Relaxed structures: SnSi4Ge5

In SnSi4Ge5, every Si atom was replaced by V, Hf or Pb. Each began in the structure of SnSi4Ge5, and the atoms and the lattice relaxed within its symmetry.

SnSi4Ge5 (I-4), relaxed in PBEsol (VASP):
{"group": "I-4", "cell": {"a": 8.916, "c": 5.648}, "sites": [["Ge", "2c", 0, 0.5, 0.25], ["Ge", "8g", 0.107, 0.788, 0.7281], ["Si", "8g", 0.1002, 0.3049, 0.5011], ["Sn", "2a", 0, 0, 0]]}

SnSi4Ge5 (I-4), relaxed in rSCAN (VASP):
{"group": "I-4", "cell": {"a": 8.946, "c": 5.666}, "sites": [["Ge", "2c", 0, 0.5, 0.25], ["Ge", "8g", 0.1069, 0.7882, 0.7288], ["Si", "8g", 0.1, 0.3045, 0.5013], ["Sn", "2a", 0, 0, 0]]}

SnSi4Ge5 (I-4), relaxed in AM05 (SIESTA):
{"group": "I-4", "cell": {"a": 8.991, "c": 5.693}, "sites": [["Ge", "2c", 0, 0.5, 0.25], ["Ge", "8g", 0.1069, 0.7883, 0.7289], ["Si", "8g", 0.1001, 0.3046, 0.5012], ["Sn", "2a", 0, 0, 0]]}

SnV4Ge5 (I-4), unstable to distortion according to a learned potential, relaxed in PBEsol (VASP):
{"group": "I-4", "cell": {"a": 7.072, "c": 7.076}, "sites": [["Ge", "2d", 0, 0.5, 0.75], ["Ge", "8g", 0.1306, 0.1937, 0.3936], ["Sn", "2a", 0, 0, 0], ["V", "8g", 0.0732, 0.3631, 0.0795]]}

SnV4Ge5 (I-4), unstable to distortion according to a learned potential, relaxed in AM05 (SIESTA):
{"group": "I-4", "cell": {"a": 7.106, "c": 7.106}, "sites": [["Ge", "2d", 0, 0.5, 0.75], ["Ge", "8g", 0.1312, 0.1926, 0.3932], ["Sn", "2a", 0, 0, 0], ["V", "8g", 0.0735, 0.3636, 0.0802]]}

SnPb4Ge5 (I-4), relaxed in PBEsol (VASP):
{"group": "I-4", "cell": {"a": 9.925, "c": 6.283}, "sites": [["Ge", "2c", 0, 0.5, 0.25], ["Ge", "8g", 0.0977, 0.8035, 0.7568], ["Pb", "8g", 0.1001, 0.2983, 0.4997], ["Sn", "2a", 0, 0, 0]]}

SnPb4Ge5 (I-4), relaxed in rSCAN (VASP):
{"group": "I-4", "cell": {"a": 9.992, "c": 6.322}, "sites": [["Ge", "2c", 0, 0.5, 0.25], ["Ge", "8g", 0.0977, 0.8041, 0.7572], ["Pb", "8g", 0.1, 0.2983, 0.5], ["Sn", "2a", 0, 0, 0]]}

SnPb4Ge5 (I-4), relaxed in AM05 (SIESTA):
{"group": "I-4", "cell": {"a": 10.022, "c": 6.344}, "sites": [["Ge", "2c", 0, 0.5, 0.25], ["Ge", "8g", 0.098, 0.8037, 0.7567], ["Pb", "8g", 0.0999, 0.2984, 0.5], ["Sn", "2a", 0, 0, 0]]}

SnV4Ge5 (I-4), held on the lattice of SnSi4Ge5, relaxed in r2SCAN (VASP):
{"group": "I-4", "cell": {"a": 8.929, "c": 5.655}, "sites": [["Ge", "2c", 0, 0.5, 0.25], ["Ge", "8g", 0.2084, 0.7588, 0.1329], ["Sn", "2a", 0, 0, 0], ["V", "8g", 0.0113, 0.3396, 0.6415]]}

SnV4Ge5 (I-4), held on the lattice of SnSi4Ge5, relaxed in PBEsol (VASP):
{"group": "I-4", "cell": {"a": 8.916, "c": 5.648}, "sites": [["Ge", "2c", 0, 0.5, 0.25], ["Ge", "8g", 0.2084, 0.7564, 0.1363], ["Sn", "2a", 0, 0, 0], ["V", "8g", 0.0105, 0.34, 0.6429]]}

SnV4Ge5 (I-4), held on the lattice of SnSi4Ge5, relaxed in AM05 (SIESTA):
{"group": "I-4", "cell": {"a": 8.99, "c": 5.693}, "sites": [["Ge", "2c", 0, 0.5, 0.25], ["Ge", "8g", 0.2083, 0.7572, 0.1364], ["Sn", "2a", 0, 0, 0], ["V", "8g", 0.0105, 0.3415, 0.6428]]}
